Crystal record: Pt2Sb3 (P63/mmc)

Pt2Sb3 was built from Pt2Sn3 (P63/mmc) by replacing Sn by Sb.

Method
PBEsol: plane-wave DFT (VASP), gave the structure
SevenNet-0: machine-learned potential, relaxed for itself

Computing times, on virtual CPUs of a shared server
Method | k-points | One run
PBEsol (VASP) | 8×8×2 | 2.4 min on 1 CPU
r2SCAN (VASP) | 8×8×2 | 5.5 min on 2 CPUs
SevenNet-0 | n/a | under 1 s on 1 CPU
One run is the wall time to compute the 10-atom cell from scratch, at fixed geometry with those k-points, plus any analysis of its bands, orbitals and charges, which differs between methods.

The density of states is a broadened average over interpolated bands, and can be 20% or more from the value at the Fermi level itself.

Properties
Property | Method and value
Formation energy (eV/atom) | PBEsol gives −0.315, SevenNet-0 gives −0.412
Volume per atom (Å³) | PBEsol gives 22.21, SevenNet-0 gives 22.87
Density of states at E_F (states/eV per atom) | PBEsol gives 0.59

It has no band gap in PBEsol, and the states at the Fermi level are mainly Pt d and Sb p. With 11×11×3 k-points in place of 8×8×2, PBEsol gives a density of states at E_F of 0.52 states/eV per atom.

Stability
At 0 K, SevenNet-0 finds it unstable against strain.

Structure
The crystal is hexagonal, P63/mmc (No. 194), with a = 4.493 Å, c = 12.708 Å. Its sites are Sb 4f (2/3, 1/3, 0.0781), 2b (0, 0, 1/4); Pt 4f (1/3, 2/3, 0.1400).